Relaxed structures: BaPdGa

One point defect at a time was put into BaPdGa: Ba vacancy; O interstitial. The perfect cell has 24 atoms. Its lattice was held, and the atoms relaxed.

BaPdGa (P63/mmc), relaxed in PBEsol:
{"group": "P6_3/mmc", "cell": {"a": 4.4, "c": 9.286}, "sites": [["Ba", "2a", 0, 0, 0], ["Ga", "2c", "1/3", "2/3", 0.25], ["Pd", "2d", "1/3", "2/3", 0.75]]}

A neutral Ba vacancy in BaPdGa (P63/mmc), 24-atom cell, relaxed in r2SCAN:
{"group": "P-3m1", "cell": {"a": 8.798, "c": 9.773}, "sites": [["Ba", "1b", 0, 0, 0.5], ["Ba", "3e", 0, 0.5, 0], ["Ba", "3f", 0, 0.5, 0.5], ["Ga", "2d", "1/3", "2/3", 0.2482], ["Ga", "6i", 0.1632, 0.3264, 0.7527], ["Pd", "2d", "1/3", "2/3", 0.761], ["Pd", "6i", 0.1679, 0.3358, 0.2587]]}

A neutral Ba vacancy in BaPdGa (P63/mmc), 24-atom cell, relaxed in PBEsol:
{"group": "P-3m1", "cell": {"a": 8.8, "c": 9.286}, "sites": [["Ba", "1b", 0, 0, 0.5], ["Ba", "3e", 0, 0.5, 0], ["Ba", "3f", 0, 0.5, 0.5], ["Ga", "2d", "1/3", "2/3", 0.2485], ["Ga", "6i", 0.1622, 0.3243, 0.7557], ["Pd", "2d", "1/3", "2/3", 0.7622], ["Pd", "6i", 0.1682, 0.3364, 0.258]]}

A neutral O interstitial in BaPdGa (P63/mmc), 24-atom cell, relaxed in r2SCAN:
{"group": "P3m1", "cell": {"a": 8.798, "c": 9.773}, "sites": [["Ba", "1c", "2/3", "1/3", 0.011], ["Ba", "1c", "2/3", "1/3", 0.4986], ["Ba", "3d", 0.1599, 0.3197, 0.5034], ["Ba", "3d", 0.1651, 0.3302, 0.0012], ["Ga", "1a", 0, 0, 0.25], ["Ga", "1b", "1/3", "2/3", 0.7541], ["Ga", "3d", 0.0067, 0.5034, 0.2536], ["Ga", "3d", 0.3376, 0.1688, 0.7569], ["O", "1a", 0, 0, 0.4424], ["Pd", "1a", 0, 0, 0.7712], ["Pd", "1b", "1/3", "2/3", 0.2519], ["Pd", "3d", 0.0008, 0.5004, 0.7534], ["Pd", "3d", 0.3474, 0.1737, 0.2384]]}

A neutral O interstitial in BaPdGa (P63/mmc), 24-atom cell, relaxed in PBEsol:
{"group": "P3m1", "cell": {"a": 8.8, "c": 9.286}, "sites": [["Ba", "1c", "2/3", "1/3", 0.0082], ["Ba", "1c", "2/3", "1/3", 0.4993], ["Ba", "3d", 0.1603, 0.3207, 0.5024], ["Ba", "3d", 0.1648, 0.3296, 0.0018], ["Ga", "1a", 0, 0, 0.2509], ["Ga", "1b", "1/3", "2/3", 0.7541], ["Ga", "3d", 0.0055, 0.5028, 0.2523], ["Ga", "3d", 0.3364, 0.1682, 0.7568], ["O", "1a", 0, 0, 0.4554], ["Pd", "1a", 0, 0, 0.7688], ["Pd", "1b", "1/3", "2/3", 0.2504], ["Pd", "3d", 0.0006, 0.5003, 0.7536], ["Pd", "3d", 0.345, 0.1725, 0.2374]]}
